Tetragonal MgScZr from first principles

The starting structure is a calculated one from the Alexandria database (agm003606608).

We optimised the atoms and lattice with plane-wave r2SCAN in our DFT code, keeping the symmetry. For comparison we relaxed it with the hybrid HSE06 (our DFT code).

Computing times, on virtual CPUs of a shared AMD EPYC server
Method | k-points | One run
r2SCAN (our DFT code) | 12×12×3 | 58 s on 1 CPU
r2SCAN+rVV10 (our DFT code) | 12×12×3 | 34 s on 1 CPU
r2SCAN-L (VASP) | 12×12×3 | not given
HISS (our DFT code) | 10×10×3 | 1.7 min on 4 CPUs
HSE06 (our DFT code) | 10×10×3 | 82 s on 4 CPUs
One run is the wall time to compute the 6-atom cell from scratch, at fixed geometry with those k-points, plus any analysis of its bands, orbitals and charges, which differs between methods.

The plasma energy is the unscreened one, from the bands' slopes on the Fermi surface, which was sampled on a fine grid of its own, and not on the k-mesh. It is not the plasmon's energy, which is shifted by transitions between bands. Among metals that have been measured, Drude fits to optical data mostly come within 10% of such values for simple and noble metals. They are up to about 40% lower for transition metals and their compounds, and lower still for strongly correlated ones. The mean over directions is a root mean square, and can be far from the value in any one direction: here the values in the basal plane and along c differ by a factor of up to 2.0. The resistivity is only the part that phonons cause in a perfect, ordered crystal, by the Boltzmann equation with harmonic phonons and no thermal expansion. In tests, half of 74 compounds measured 1.1 to 2 times r2SCAN's value, or 1.2 to 2.1 times PBEsol's, in part from their defects. A quarter measured more, carbides often several times as much, and a few about a third less than was computed. The mean over directions is the inverse of the mean conductivity, and is near a polycrystal's value. HSE06 tends to make a metal's bands too wide and its moments too large, so a GGA is often nearer to measurement.

Property | r2SCAN | HSE06
Formation energy (eV/atom) | −0.041 | −0.034
Volume per atom (Å³) | 23.39 | 23.55
Resistivity from phonons at 300 K (mean over directions), in μΩ cm | 42.6 | n/a
Drude plasma energy (mean over directions), in eV | 3.32 | n/a

It has no band gap in r2SCAN, and the states at the Fermi level are mainly Zr d and Sc d. It has none in HISS or HSE06 either.

At 0 K, r2SCAN finds no imaginary vibration in a supercell of 192 atoms.

The crystal is tetragonal (P4/nmm). Its primitive cell in POSCAR format:
MgScZr
1.0
3.2392 0 0
0 3.2392 0
0 0 13.3766
Mg Sc Zr
2 2 2
Direct
0.5 0 0.5786
0 0.5 0.4214
0.5 0 0.2493
0 0.5 0.7507
0.5 0 0.9146
0 0.5 0.0854